Tetragonal TaTiNb2Cu4 from first principles

This crystal was derived from TiMoCu2 (P4mm; itself made from TiCu by substitution) by replacing Mo by Nb, then making a 1 + 1 superlattice of Ti and Ta (001) planes.

How was it computed?
VASP relaxed the cell in r2SCAN, with PBE PAW potentials (Ti_sv, Cu, Nb_sv, Ta_pv), a 500 eV cutoff, Gaussian smearing of 0.1 eV. A copy was also relaxed with PBEsol (GPAW) and the machine-learned potential SevenNet-0.

Computing times, on virtual CPUs of a shared AMD EPYC server
Method | k-points | One run
r2SCAN (VASP) | 12×12×3 | not given
r2SCAN (GPAW) | 12×12×3 | 2.9 min on 8 CPUs
PBEsol (GPAW) | 12×12×3 | 1.9 min on 6 CPUs
SCAN (GPAW) | 12×12×3 | 4.5 min on 6 CPUs
SevenNet-0 | n/a | under 1 s on 1 CPU
One run is the wall time to compute the 8-atom cell from scratch, at fixed geometry with those k-points, plus any analysis of its bands, orbitals and charges, which differs between methods.

A machine-learned potential finds that this structure, once disturbed, distorts and gains at least 20 meV per atom. The density of states is a broadened average over interpolated bands, and can be 20% or more from the value at the Fermi level itself.

Where are the atoms?
The crystal is tetragonal (P4mm). Its primitive cell in JSON:
{"lattice_angstrom": [[3.1862, 0.0, 0.0], [0.0, 3.1862, 0.0], [0.0, 0.0, 11.6994]], "species": ["Ta", "Ti", "Cu", "Cu", "Cu", "Cu", "Nb", "Nb"], "fractional": [[0.0, 0.0, 0.1778], [0.0, 0.0, 0.6725], [0.0, 0.0, 0.4488], [0.0, 0.0, 0.9483], [0.5, 0.5, 0.0529], [0.5, 0.5, 0.5549], [0.5, 0.5, 0.3233], [0.5, 0.5, 0.8214]]}

What does the calculation predict?
Property | Method and value
Formation energy (eV/atom) | r2SCAN gives 0.080, PBEsol gives 0.075, SevenNet-0 gives −0.019
Volume per atom (Å³) | r2SCAN gives 14.85, PBEsol gives 14.60, SevenNet-0 gives 14.96
Bulk modulus (GPa) | SevenNet-0 gives 179
Density of states within 0.4 eV of E_F (states/eV per atom) | r2SCAN gives 0.75, PBEsol gives 0.82

It has no band gap in r2SCAN, and the states at the Fermi level are mainly Nb d and Ta d.

What is known of its stability?
At 0 K, SevenNet-0 finds no imaginary vibration in a supercell of 32 atoms. In r2SCAN it is unstable against its elements.